Computed properties of Au3AlGa2O6 (C2/m)

This crystal was derived from AgAlO2 (R-3m) by replacing 66.7% of the Al by Ga in an ordered pattern, then replacing Ag by Au.

Structure relaxed by PBEsol in our DFT code. Also run on that structure: G0W0@r2SCAN (VASP). Relaxed separately: the machine-learned potential MACE-MPA-0 and r2SCAN (VASP).

Computing times, on virtual CPUs of a shared AMD EPYC server
Method | k-points | One run
PBEsol (our DFT code) | 6×6×4 | 37 s on 1 CPU
r2SCAN (VASP) | 6×6×4 | not given
MS-PBEl (VASP) | 6×6×4 | not given
HISS (our DFT code) | 4×4×3 | 90 s on 1 CPU
HSE06 (our DFT code) | 4×4×3 | 1.8 min on 1 CPU
G0W0@r2SCAN (VASP) | 4×4×4 | not given
evGW0@PBEsol (VASP) | 3×3×3 | not given
MACE-MPA-0 | n/a | under 1 s on 1 CPU
One run is the wall time to compute the 12-atom cell from scratch, at fixed geometry with those k-points, plus any analysis of its bands, orbitals and charges, which differs between methods. Semilocal runs correct the energies, forces and stresses of HISS (our DFT code) and HSE06 (our DFT code) for a coarse k-mesh, and a single run's time leaves them out.

The G0W0@r2SCAN gap is rough, as its basis and k-mesh aren't fully converged.

Property | PBEsol | G0W0@r2SCAN | MACE-MPA-0 | r2SCAN
Band gap (eV) | 0.16 | 1.27 | n/a | 0.52
Formation energy (eV/atom) | −1.455 | n/a | −1.514 | −1.615
Volume per atom (Å³) | 11.65 | n/a | 12.25 | 11.76
Bulk modulus (GPa) | 180 | n/a | 139 | n/a
Harmonic-mean electron mass (m_e) | n/a | n/a | n/a | 0.446
Shear modulus (GPa) | 64 | n/a | 54 | n/a

The self-consistent evGW0@PBEsol in the program VASP gives a band gap of 1.20 eV. The hybrid HISS in our DFT code disagrees on the band gap, giving 2.12 eV.

At 0 K, PBEsol finds no imaginary vibration at the zone centre.

data_Au3AlGa2O6
_symmetry_space_group_name_H-M 'C2/m'
_symmetry_Int_Tables_number 12
_cell_length_a 5.136
_cell_length_b 8.895
_cell_length_c 6.358
_cell_angle_alpha 90
_cell_angle_beta 105.63
_cell_angle_gamma 90
loop_
_atom_site_label
_atom_site_fract_x
_atom_site_fract_y
_atom_site_fract_z
O1 0.108 0.3383 0.3401
O2 0.124 0 0.3403
Ga1 0 0.1667 0.5
Al1 0 0.5 0.5
Au1 0 0.3346 0
Au2 0 0 0

Al has 6 O at 1.92 to 1.93 Å; Ga has 6 O at 1.99 to 2.00 Å.